Relaxed structures: Ta12V

One point defect at a time was put into Ta12V: V vacancy; Ta vacancy (16-fold site). The perfect cell has 52 atoms. Its lattice was held, and the atoms relaxed.

Ta12V (R-3m), relaxed in r2SCAN:
{"group": "R-3m", "cell": {"a": 5.397, "c": 28.081}, "sites": [["Ta", "6c", 0, 0, 0.1672], ["Ta", "6c", 0, 0, 0.3519], ["Ta", "6c", 0, 0, 0.455], ["Ta", "18h", 0.0013, 0.5007, 0.4083], ["V", "3a", 0, 0, 0]]}

Ta12V (R-3m), relaxed in PBEsol:
{"group": "R-3m", "cell": {"a": 5.367, "c": 27.88}, "sites": [["Ta", "6c", 0, 0, 0.1673], ["Ta", "6c", 0, 0, 0.3516], ["Ta", "6c", 0, 0, 0.4547], ["Ta", "18h", 0.0014, 0.5007, 0.4084], ["V", "3a", 0, 0, 0]]}

Ta12V (R-3m), relaxed in r2SCAN+D3(BJ)-ATM:
{"group": "R-3m", "cell": {"a": 5.381, "c": 28.026}, "sites": [["Ta", "6c", 0, 0, 0.1672], ["Ta", "6c", 0, 0, 0.3518], ["Ta", "6c", 0, 0, 0.455], ["Ta", "18h", 0.0013, 0.5007, 0.4083], ["V", "3a", 0, 0, 0]]}

A neutral V vacancy in Ta12V (R-3m), 52-atom cell, relaxed in r2SCAN:
{"group": "R-3m", "cell": {"a": 10.793, "c": 28.081}, "sites": [["Ta", "6c", 0, 0, 0.1585], ["Ta", "6c", 0, 0, 0.3504], ["Ta", "6c", 0, 0, 0.4546], ["Ta", "18h", 0.0003, 0.5002, 0.831], ["Ta", "18h", 0.0159, 0.5079, 0.5456], ["Ta", "18h", 0.0191, 0.5095, 0.353], ["Ta", "18h", 0.0826, 0.1653, 0.0635], ["Ta", "18h", 0.0831, 0.1663, 0.2548], ["Ta", "36i", 0.0013, 0.2518, 0.5914], ["V", "9e", 0, 0.5, 0]]}

A neutral V vacancy in Ta12V (R-3m), 52-atom cell, relaxed in PBEsol:
{"group": "R-3m", "cell": {"a": 10.734, "c": 27.88}, "sites": [["Ta", "6c", 0, 0, 0.1582], ["Ta", "6c", 0, 0, 0.3501], ["Ta", "6c", 0, 0, 0.4544], ["Ta", "18h", 0.0008, 0.5004, 0.8309], ["Ta", "18h", 0.0159, 0.5079, 0.5458], ["Ta", "18h", 0.0194, 0.5097, 0.3527], ["Ta", "18h", 0.0826, 0.1651, 0.063], ["Ta", "18h", 0.0831, 0.1661, 0.2546], ["Ta", "36i", 0.0013, 0.2519, 0.5913], ["V", "9e", 0, 0.5, 0]]}

A neutral V vacancy in Ta12V (R-3m), 52-atom cell, relaxed in r2SCAN+D3(BJ)-ATM:
{"group": "R-3m", "cell": {"a": 10.763, "c": 28.026}, "sites": [["Ta", "6c", 0, 0, 0.1585], ["Ta", "6c", 0, 0, 0.3504], ["Ta", "6c", 0, 0, 0.4547], ["Ta", "18h", 0.0005, 0.5002, 0.831], ["Ta", "18h", 0.0157, 0.5078, 0.5456], ["Ta", "18h", 0.019, 0.5095, 0.3529], ["Ta", "18h", 0.0826, 0.1652, 0.0634], ["Ta", "18h", 0.0831, 0.1662, 0.2547], ["Ta", "36i", 0.0013, 0.2518, 0.5914], ["V", "9e", 0, 0.5, 0]]}

A neutral Ta vacancy (16-fold site) in Ta12V (R-3m), 52-atom cell, relaxed in r2SCAN:
{"group": "R3m", "cell": {"a": 10.793, "c": 28.081}, "sites": [["Ta", "3a", 0, 0, 0.1696], ["Ta", "3a", 0, 0, 0.4558], ["Ta", "3a", 0, 0, 0.5445], ["Ta", "3a", 0, 0, 0.6473], ["Ta", "3a", 0, 0, 0.8322], ["Ta", "9b", 0.0016, 0.5008, 0.8333], ["Ta", "9b", 0.0018, 0.5009, 0.1671], ["Ta", "9b", 0.0145, 0.5072, 0.6473], ["Ta", "9b", 0.083, 0.166, 0.2614], ["Ta", "9b", 0.0843, 0.1686, 0.0759], ["Ta", "9b", 0.1664, 0.0832, 0.7426], ["Ta", "9b", 0.1674, 0.3348, 0.7879], ["Ta", "9b", 0.1675, 0.0838, 0.9238], ["Ta", "9b", 0.1679, 0.3358, 0.6846], ["Ta", "9b", 0.1682, 0.3363, 0.8786], ["Ta", "18c", 0.0004, 0.2513, 0.5913], ["Ta", "18c", 0.0843, 0.4174, 0.074], ["V", "3a", 0, 0, 0.9998], ["V", "9b", 0.1761, 0.3523, 0.3332]]}

A neutral Ta vacancy (16-fold site) in Ta12V (R-3m), 52-atom cell, relaxed in PBEsol:
{"group": "R3m", "cell": {"a": 10.734, "c": 27.88}, "sites": [["Ta", "3a", 0, 0, 0.1677], ["Ta", "3a", 0, 0, 0.3523], ["Ta", "3a", 0, 0, 0.4552], ["Ta", "3a", 0, 0, 0.5449], ["Ta", "3a", 0, 0, 0.8304], ["Ta", "9b", 0.0014, 0.5007, 0.5457], ["Ta", "9b", 0.0022, 0.5011, 0.649], ["Ta", "9b", 0.003, 0.5015, 0.4546], ["Ta", "9b", 0.0831, 0.1663, 0.2574], ["Ta", "9b", 0.0838, 0.1676, 0.0762], ["Ta", "9b", 0.1657, 0.0828, 0.7388], ["Ta", "9b", 0.1675, 0.335, 0.1661], ["Ta", "9b", 0.1676, 0.3352, 0.5001], ["Ta", "9b", 0.1685, 0.0842, 0.9241], ["Ta", "9b", 0.173, 0.346, 0.6856], ["Ta", "18c", 0.0003, 0.2494, 0.5925], ["Ta", "18c", 0.0828, 0.4158, 0.0755], ["V", "3a", 0, 0, 0.0003], ["V", "9b", 0.0165, 0.5082, 0]]}

A neutral Ta vacancy (16-fold site) in Ta12V (R-3m), 52-atom cell, relaxed in r2SCAN+D3(BJ)-ATM:
{"group": "R3m", "cell": {"a": 10.763, "c": 28.026}, "sites": [["Ta", "3a", 0, 0, 0.1678], ["Ta", "3a", 0, 0, 0.3526], ["Ta", "3a", 0, 0, 0.4555], ["Ta", "3a", 0, 0, 0.5442], ["Ta", "3a", 0, 0, 0.8304], ["Ta", "9b", 0.0013, 0.5007, 0.5454], ["Ta", "9b", 0.0024, 0.5012, 0.6487], ["Ta", "9b", 0.0032, 0.5016, 0.4547], ["Ta", "9b", 0.0832, 0.1664, 0.2575], ["Ta", "9b", 0.0838, 0.1675, 0.0762], ["Ta", "9b", 0.1659, 0.0829, 0.7384], ["Ta", "9b", 0.1675, 0.3349, 0.5001], ["Ta", "9b", 0.1675, 0.3351, 0.1663], ["Ta", "9b", 0.1686, 0.0843, 0.924], ["Ta", "9b", 0.1736, 0.3472, 0.6859], ["Ta", "18c", 0.0003, 0.2491, 0.5928], ["Ta", "18c", 0.0826, 0.4155, 0.0754], ["V", "3a", 0, 0, 0.0002], ["V", "9b", 0.0182, 0.5091, 0.0001]]}
